Cd7S6Te (R-3m)

Cd7S6Te was derived from Pb7S6Te (R-3m; itself made from PbS by substitution) by replacing Pb by Cd.

We optimised the atoms and lattice with plane-wave r2SCAN in VASP, keeping the symmetry. For comparison we relaxed it with PBEsol (Quantum ESPRESSO) and the machine-learned potential PET-MAD-S 1.6.

Computing times, on virtual CPUs of a shared Intel Xeon server
Method | k-points | One run
r2SCAN (VASP) | 10×10×10 | not given
PBEsol (Quantum ESPRESSO) | 10×10×10 | 13 min on 16 CPUs
PET-MAD-S 1.6 | n/a | under 1 s on 1 CPU
One run is the wall time to compute the 14-atom cell from scratch, at fixed geometry with those k-points, plus any analysis of its bands, orbitals and charges, which differs between methods.

The formation energy's elemental references include the S8 molecule. The density of states is a broadened average over interpolated bands, and can be 20% or more from the value at the Fermi level itself.

The crystal is trigonal (R-3m). Its primitive cell in POSCAR format:
Cd7S6Te
1.0
-3.9175 0 0
1.9588 -3.3927 0
1.9588 1.1309 22.5733
S Te Cd
6 1 7
Direct
0.4361 0.218 0.6541
0.8617 0.9308 0.7925
0.2872 0.6436 0.9309
0.7128 0.3564 0.0691
0.1383 0.0692 0.2075
0.5639 0.782 0.3459
0 0.5 0.5
0.2756 0.1378 0.4134
0.7244 0.8622 0.5866
0.1498 0.5749 0.7247
0.5749 0.2874 0.8623
0 0 0
0.4251 0.7126 0.1377
0.8502 0.4251 0.2753

Property | Method and value
Formation energy (eV/atom) | r2SCAN gives −0.644, PBEsol gives −0.488, PET-MAD-S 1.6 gives −0.689
Volume per atom (Å³) | r2SCAN gives 21.43, PBEsol gives 20.53, PET-MAD-S 1.6 gives 21.20
Bulk modulus (GPa) | PET-MAD-S 1.6 gives 76
Density of states within 0.4 eV of E_F (states/eV per atom) | r2SCAN gives 0.09, PBEsol gives 0.12

It has no band gap in r2SCAN, and the states at the Fermi level are mainly Te p and Cd s.

At 0 K, PET-MAD-S 1.6 finds no imaginary vibration in a supercell of 56 atoms.